Relaxed structures: Ga4TeSe2S

In Ga4TeSe2S, one Ga atom in 16 (site 1 of 4) was replaced by Si or In. All runs used one cell of 32 atoms, in which the atoms and the lattice relaxed.

Ga4TeSe2S (P3m1), relaxed in PBE+D3(BJ) (GPAW):
{"group": "P3m1", "cell": {"a": 3.824, "c": 15.91}, "sites": [["Ga", "1a", 0, 0, 0.083], ["Ga", "1a", 0, 0, 0.9295], ["Ga", "1b", "1/3", "2/3", 0.4227], ["Ga", "1b", "1/3", "2/3", 0.577], ["S", "1c", "2/3", "1/3", 0.6395], ["Se", "1b", "1/3", "2/3", 0.1564], ["Se", "1c", "2/3", "1/3", 0.3499], ["Te", "1b", "1/3", "2/3", 0.8419]]}

Si substituting for Ga (site 1 of 4) in Ga4TeSe2S (P3m1), 1 in 16, relaxed in PBE+D3(BJ) (GPAW):
{"group": "P3m1", "cell": {"a": 7.642, "c": 15.867}, "sites": [["Ga", "1a", 0, 0, 0.9217], ["Ga", "1b", "1/3", "2/3", 0.4214], ["Ga", "1b", "1/3", "2/3", 0.5765], ["Ga", "3d", 0.0062, 0.5031, 0.9152], ["Ga", "3d", 0.015, 0.5075, 0.0695], ["Ga", "3d", 0.3343, 0.1672, 0.4213], ["Ga", "3d", 0.3347, 0.1674, 0.5768], ["S", "1c", "2/3", "1/3", 0.3566], ["S", "3d", 0.1665, 0.3329, 0.3588], ["Se", "1b", "1/3", "2/3", 0.838], ["Se", "1c", "2/3", "1/3", 0.6512], ["Se", "3d", 0.1666, 0.3333, 0.6494], ["Se", "3d", 0.3288, 0.1644, 0.8467], ["Si", "1a", 0, 0, 0.0785], ["Te", "1b", "1/3", "2/3", 0.168], ["Te", "3d", 0.3351, 0.1675, 0.1584]]}

In substituting for Ga (site 1 of 4) in Ga4TeSe2S (P3m1), 1 in 16, relaxed in PBE+D3(BJ) (GPAW):
{"group": "P3m1", "cell": {"a": 7.67, "c": 15.987}, "sites": [["Ga", "1a", 0, 0, 0.904], ["Ga", "1b", "1/3", "2/3", 0.4235], ["Ga", "1b", "1/3", "2/3", 0.5774], ["Ga", "3d", 0.3323, 0.1661, 0.4239], ["Ga", "3d", 0.3324, 0.1662, 0.5775], ["Ga", "3d", 0.5022, 0.0044, 0.9182], ["Ga", "3d", 0.504, 0.0081, 0.072], ["In", "1a", 0, 0, 0.0636], ["S", "1c", "2/3", "1/3", 0.3633], ["S", "3d", 0.1668, 0.3336, 0.3617], ["Se", "1b", "1/3", "2/3", 0.8484], ["Se", "1c", "2/3", "1/3", 0.6485], ["Se", "3d", 0.1669, 0.3337, 0.6499], ["Se", "3d", 0.3404, 0.1702, 0.8398], ["Te", "1b", "1/3", "2/3", 0.1531], ["Te", "3d", 0.3391, 0.1696, 0.1632]]}
